Relaxed structures: YCuO2

In YCuO2, one Cu atom in 8 was replaced by Mn, Au or Hg. All runs used one cell of 32 atoms, in which the atoms and the lattice relaxed.

YCuO2 (P63/mmc), relaxed in HSEsol:
{"group": "P6_3/mmc", "cell": {"a": 3.5, "c": 11.261}, "sites": [["Cu", "2c", "1/3", "2/3", 0.25], ["O", "4f", "1/3", "2/3", 0.0903], ["Y", "2a", 0, 0, 0]]}

Mn substituting for Cu in YCuO2 (P63/mmc), 1 in 8, spin-polarized, relaxed in HSE06:
{"group": "P-6m2", "cell": {"a": 7.059, "c": 11.418}, "sites": [["Cu", "1f", "2/3", "1/3", 0.5], ["Cu", "3j", 0.5019, 0.0039, 0], ["Cu", "3k", 0.1675, 0.335, 0.5], ["Mn", "1a", 0, 0, 0], ["O", "2g", 0, 0, 0.1624], ["O", "2i", "2/3", "1/3", 0.3411], ["O", "6n", 0.1673, 0.3345, 0.3406], ["O", "6n", 0.5007, 0.0015, 0.1606], ["Y", "2h", "1/3", "2/3", 0.2481], ["Y", "6n", 0.3349, 0.1674, 0.2519]]}

Mn substituting for Cu in YCuO2 (P63/mmc), 1 in 8, spin-polarized, relaxed in PBEsol:
{"group": "P-6m2", "cell": {"a": 7.033, "c": 11.281}, "sites": [["Cu", "1f", "2/3", "1/3", 0.5], ["Cu", "3j", 0.5018, 0.0035, 0], ["Cu", "3k", 0.167, 0.3339, 0.5], ["Mn", "1a", 0, 0, 0], ["O", "2g", 0, 0, 0.1624], ["O", "2i", "2/3", "1/3", 0.3408], ["O", "6n", 0.1673, 0.3347, 0.3404], ["O", "6n", 0.5007, 0.0015, 0.1606], ["Y", "2h", "1/3", "2/3", 0.2477], ["Y", "6n", 0.3347, 0.1674, 0.2519]]}

Mn substituting for Cu in YCuO2 (P63/mmc), 1 in 8, spin-polarized, relaxed in r2SCAN:
{"group": "P-6m2", "cell": {"a": 7.071, "c": 11.367}, "sites": [["Cu", "1f", "2/3", "1/3", 0.5], ["Cu", "3j", 0.5024, 0.0047, 0], ["Cu", "3k", 0.1675, 0.335, 0.5], ["Mn", "1a", 0, 0, 0], ["O", "2g", 0, 0, 0.1627], ["O", "2i", "2/3", "1/3", 0.3414], ["O", "6n", 0.1675, 0.335, 0.3408], ["O", "6n", 0.5009, 0.0018, 0.1603], ["Y", "2h", "1/3", "2/3", 0.2476], ["Y", "6n", 0.3348, 0.1674, 0.2522]]}

Mn substituting for Cu in YCuO2 (P63/mmc), 1 in 8, spin-polarized, relaxed in HSEsol:
{"group": "P-6m2", "cell": {"a": 7.007, "c": 11.296}, "sites": [["Cu", "1f", "2/3", "1/3", 0.5], ["Cu", "3j", 0.5019, 0.0038, 0], ["Cu", "3k", 0.1675, 0.335, 0.5], ["Mn", "1a", 0, 0, 0], ["O", "2g", 0, 0, 0.1626], ["O", "2i", "2/3", "1/3", 0.3412], ["O", "6n", 0.1674, 0.3347, 0.3407], ["O", "6n", 0.5008, 0.0016, 0.1604], ["Y", "2h", "1/3", "2/3", 0.2477], ["Y", "6n", 0.3348, 0.1674, 0.252]]}

Au substituting for Cu in YCuO2 (P63/mmc), 1 in 8, relaxed in HSE06:
{"group": "P-6m2", "cell": {"a": 7.061, "c": 11.466}, "sites": [["Au", "1a", 0, 0, 0], ["Cu", "1f", "2/3", "1/3", 0.5], ["Cu", "3j", 0.5027, 0.0053, 0], ["Cu", "3k", 0.17, 0.34, 0.5], ["O", "2g", 0, 0, 0.1725], ["O", "2i", "2/3", "1/3", 0.3422], ["O", "6n", 0.1689, 0.3379, 0.3411], ["O", "6n", 0.5017, 0.0034, 0.16], ["Y", "2h", "1/3", "2/3", 0.2467], ["Y", "6n", 0.3355, 0.1677, 0.2536]]}

Au substituting for Cu in YCuO2 (P63/mmc), 1 in 8, relaxed in PBEsol:
{"group": "P-6m2", "cell": {"a": 7.034, "c": 11.338}, "sites": [["Au", "1a", 0, 0, 0], ["Cu", "1f", "2/3", "1/3", 0.5], ["Cu", "3j", 0.5049, 0.0098, 0], ["Cu", "3k", 0.1733, 0.3465, 0.5], ["O", "2g", 0, 0, 0.1739], ["O", "2i", "2/3", "1/3", 0.3423], ["O", "6n", 0.1701, 0.3403, 0.3409], ["O", "6n", 0.5027, 0.0055, 0.1598], ["Y", "2h", "1/3", "2/3", 0.2438], ["Y", "6n", 0.3354, 0.1677, 0.2546]]}

Au substituting for Cu in YCuO2 (P63/mmc), 1 in 8, relaxed in r2SCAN:
{"group": "P-6m2", "cell": {"a": 7.071, "c": 11.419}, "sites": [["Au", "1a", 0, 0, 0], ["Cu", "1f", "2/3", "1/3", 0.5], ["Cu", "3j", 0.5043, 0.0086, 0], ["Cu", "3k", 0.1723, 0.3446, 0.5], ["O", "2g", 0, 0, 0.1738], ["O", "2i", "2/3", "1/3", 0.3427], ["O", "6n", 0.17, 0.34, 0.3413], ["O", "6n", 0.5025, 0.0051, 0.1595], ["Y", "2h", "1/3", "2/3", 0.2444], ["Y", "6n", 0.3354, 0.1677, 0.2546]]}

Au substituting for Cu in YCuO2 (P63/mmc), 1 in 8, relaxed in HSEsol:
{"group": "P-6m2", "cell": {"a": 7.007, "c": 11.345}, "sites": [["Au", "1a", 0, 0, 0], ["Cu", "1f", "2/3", "1/3", 0.5], ["Cu", "3j", 0.5032, 0.0064, 0], ["Cu", "3k", 0.1707, 0.3414, 0.5], ["O", "2g", 0, 0, 0.1729], ["O", "2i", "2/3", "1/3", 0.3423], ["O", "6n", 0.1692, 0.3384, 0.3412], ["O", "6n", 0.5019, 0.0039, 0.1597], ["Y", "2h", "1/3", "2/3", 0.2461], ["Y", "6n", 0.3355, 0.1678, 0.2538]]}

Hg substituting for Cu in YCuO2 (P63/mmc), 1 in 8, spin-polarized, relaxed in HSE06:
{"group": "P-6m2", "cell": {"a": 7.048, "c": 11.618}, "sites": [["Cu", "1f", "2/3", "1/3", 0.5], ["Cu", "3j", 0.5064, 0.0128, 0], ["Cu", "3k", 0.1761, 0.3523, 0.5], ["Hg", "1a", 0, 0, 0], ["O", "2g", 0, 0, 0.1885], ["O", "2i", "2/3", "1/3", 0.3452], ["O", "6n", 0.1733, 0.3466, 0.3429], ["O", "6n", 0.5039, 0.0079, 0.1592], ["Y", "2h", "1/3", "2/3", 0.2425], ["Y", "6n", 0.3356, 0.1678, 0.2594]]}

Hg substituting for Cu in YCuO2 (P63/mmc), 1 in 8, spin-polarized, relaxed in PBEsol:
{"group": "P-6m2", "cell": {"a": 7.013, "c": 11.493}, "sites": [["Cu", "1f", "2/3", "1/3", 0.5], ["Cu", "3j", 0.5111, 0.0223, 0], ["Cu", "3k", 0.183, 0.366, 0.5], ["Hg", "1a", 0, 0, 0], ["O", "2g", 0, 0, 0.1904], ["O", "2i", "2/3", "1/3", 0.3456], ["O", "6n", 0.1757, 0.3514, 0.3426], ["O", "6n", 0.506, 0.012, 0.1588], ["Y", "2h", "1/3", "2/3", 0.2368], ["Y", "6n", 0.3353, 0.1677, 0.2615]]}

Hg substituting for Cu in YCuO2 (P63/mmc), 1 in 8, spin-polarized, relaxed in r2SCAN:
{"group": "P-6m2", "cell": {"a": 7.053, "c": 11.574}, "sites": [["Cu", "1f", "2/3", "1/3", 0.5], ["Cu", "3j", 0.5097, 0.0193, 0], ["Cu", "3k", 0.1809, 0.3618, 0.5], ["Hg", "1a", 0, 0, 0], ["O", "2g", 0, 0, 0.1904], ["O", "2i", "2/3", "1/3", 0.3459], ["O", "6n", 0.1752, 0.3505, 0.343], ["O", "6n", 0.5055, 0.011, 0.1586], ["Y", "2h", "1/3", "2/3", 0.2383], ["Y", "6n", 0.3354, 0.1677, 0.2611]]}

Hg substituting for Cu in YCuO2 (P63/mmc), 1 in 8, spin-polarized, relaxed in HSEsol:
{"group": "P-6m2", "cell": {"a": 6.993, "c": 11.492}, "sites": [["Cu", "1f", "2/3", "1/3", 0.5], ["Cu", "3j", 0.5073, 0.0146, 0], ["Cu", "3k", 0.1773, 0.3547, 0.5], ["Hg", "1a", 0, 0, 0], ["O", "2g", 0, 0, 0.1887], ["O", "2i", "2/3", "1/3", 0.3453], ["O", "6n", 0.1737, 0.3475, 0.3429], ["O", "6n", 0.5044, 0.0088, 0.1589], ["Y", "2h", "1/3", "2/3", 0.2412], ["Y", "6n", 0.3356, 0.1678, 0.2597]]}
